Relaxed structures: GeScSbSe4

A uniaxial stress strained GeScSbSe4 along [001]. Positive strain is tensile. Indices refer to the conventional cell of the ordered crystal (I-4m2). The atoms and the rest of the lattice relaxed, so that the only stress is the imposed one.

GeScSbSe4 (I-4m2), -2.4% uniaxial strain along [001], relaxed in PBEsol:
{"group": "I-4m2", "cell": {"a": 5.563, "c": 10.68}, "sites": [["Ge", "2a", 0, 0, 0], ["Sb", "2d", 0, 0.5, 0.75], ["Sc", "2b", 0, 0, 0.5], ["Se", "4e", 0, 0, 0.256], ["Se", "4f", 0, 0.5, 0.0113]]}

GeScSbSe4 (I-4m2), -1.2% uniaxial strain along [001], relaxed in PBEsol:
{"group": "I-4m2", "cell": {"a": 5.558, "c": 10.811}, "sites": [["Ge", "2a", 0, 0, 0], ["Sb", "2d", 0, 0.5, 0.75], ["Sc", "2b", 0, 0, 0.5], ["Se", "4e", 0, 0, 0.2569], ["Se", "4f", 0, 0.5, 0.0088]]}

GeScSbSe4 (I-4m2), +1.2% uniaxial strain along [001], relaxed in PBEsol:
{"group": "I-4m2", "cell": {"a": 5.55, "c": 11.074}, "sites": [["Ge", "2a", 0, 0, 0], ["Sb", "2d", 0, 0.5, 0.75], ["Sc", "2b", 0, 0, 0.5], ["Se", "4e", 0, 0, 0.2591], ["Se", "4f", 0, 0.5, 0.0039]]}

GeScSbSe4 (I-4m2), +2.4% uniaxial strain along [001], relaxed in PBEsol:
{"group": "I-4m2", "cell": {"a": 5.545, "c": 11.205}, "sites": [["Ge", "2a", 0, 0, 0], ["Sb", "2d", 0, 0.5, 0.75], ["Sc", "2b", 0, 0, 0.5], ["Se", "4e", 0, 0, 0.2604], ["Se", "4f", 0, 0.5, 0.0015]]}

GeScSbSe4 (I-4m2), +2.4% uniaxial strain along [001], other dimensions held, relaxed in PBEsol:
{"group": "I-4m2", "cell": {"a": 5.554, "c": 11.205}, "sites": [["Ge", "2a", 0, 0, 0], ["Sb", "2d", 0, 0.5, 0.75], ["Sc", "2b", 0, 0, 0.5], ["Se", "4e", 0, 0, 0.2605], ["Se", "4f", 0, 0.5, 0.0015]]}
